Computed properties of GdScFe4 (F-43m)

The starting structure is that of ScIr2 (Fd-3m), with Ir replaced by Fe and half of the Sc replaced by Gd in one ordered arrangement.

PBEsol: plane-wave DFT (VASP), gave the structure
MACE-MPA-0: machine-learned potential, relaxed for itself
r2SCAN: meta-GGA DFT (VASP), at the PBEsol geometry

Computing times, on virtual CPUs of a shared server
Method | k-points | One run
PBEsol (VASP) | 9×9×9 | 5.4 min on 6 CPUs
r2SCAN (VASP) | 9×9×9 | 56 min on 2 CPUs
MACE-MPA-0 | n/a | under 1 s on 1 CPU
One run is the wall time to compute the 6-atom cell from scratch, at fixed geometry with those k-points, plus any analysis of its bands, orbitals and charges, which differs between methods.

The density of states is a broadened average over interpolated bands, and can be 20% or more from the value at the Fermi level itself. PBEsol: Without U the 4f levels lie too near the Fermi level. r2SCAN: Without U the 4f levels lie too near the Fermi level. Bulk GdScFe4 was computed with parallel spins. At its relaxed geometry under PBEsol, the lower of two antiparallel starts ends about 55 meV per magnetic atom lower, so the moment, gap and stability given are not the ground state's.

The crystal is cubic (F-43m). Its primitive cell in POSCAR format:
GdScFe4
1.0
0 -3.4934 -3.4934
-3.4934 -3.4934 0
-3.4934 0 -3.4934
Sc Fe Gd
1 4 1
Direct
0 0 0
0.1238 0.6254 0.6254
0.6254 0.6254 0.6254
0.6254 0.1238 0.6254
0.6254 0.6254 0.1238
0.25 0.25 0.25

Property | Method and value
Formation energy (eV/atom) | PBEsol gives −0.126, MACE-MPA-0 gives −0.117
Spin moment per atom (μB) | PBEsol gives 2.09, r2SCAN gives 2.43
Volume per atom (Å³) | PBEsol gives 14.21, MACE-MPA-0 gives 15.26
Bulk modulus (GPa) | MACE-MPA-0 gives 106
Density of states at E_F (states/eV per atom) | PBEsol gives 0.99, r2SCAN gives 0.84

It has no band gap in PBEsol, and the states at the Fermi level are mainly Fe d.

At 0 K, MACE-MPA-0 finds no imaginary vibration in a supercell of 48 atoms.